Relaxed structures: ZrVN2

One point defect at a time was put into strained ZrVN2: Zr vacancy; C interstitial. The perfect cell has 36 atoms. Its lattice was held, and the atoms relaxed.

A neutral Zr vacancy in ZrVN2 (P-3m1), under -4.5% of biaxial strain in the (0001) plane (on the ordered crystal's own axes), 36-atom cell, relaxed in PBEsol:
{"group": "R-3m", "cell": {"a": 8.413, "c": 17.013}, "sites": [["N", "18h", 0.105, 0.5525, 0.2624], ["N", "18h", 0.1104, 0.5552, 0.5926], ["N", "18h", 0.1108, 0.5554, 0.9295], ["V", "3a", 0, 0, 0], ["V", "6c", 0, 0, 0.3408], ["V", "18f", 0, 0.3275, 0], ["Zr", "6c", 0, 0, 0.1695], ["Zr", "18g", 0, 0.3256, 0.5]]}

A neutral C interstitial in ZrVN2 (P-3m1), under -4.5% of biaxial strain in the (0001) plane (on the ordered crystal's own axes), 36-atom cell, relaxed in PBEsol:
{"group": "R3m", "cell": {"a": 8.413, "c": 17.013}, "sites": [["C", "3a", 0, 0, 0.5218], ["N", "3a", 0, 0, 0.0371], ["N", "3a", 0, 0, 0.3726], ["N", "3a", 0, 0, 0.7085], ["N", "9b", 0.1014, 0.2028, 0.5178], ["N", "9b", 0.1106, 0.2212, 0.1854], ["N", "9b", 0.1108, 0.2216, 0.8518], ["N", "18c", 0.0014, 0.3337, 0.7063], ["V", "9b", 0.2104, 0.4209, 0.1079], ["V", "9b", 0.214, 0.107, 0.7789], ["V", "9b", 0.2191, 0.1095, 0.1122], ["Zr", "9b", 0.2203, 0.4406, 0.2834], ["Zr", "9b", 0.2212, 0.1106, 0.2788], ["Zr", "9b", 0.2216, 0.4432, 0.6124]]}
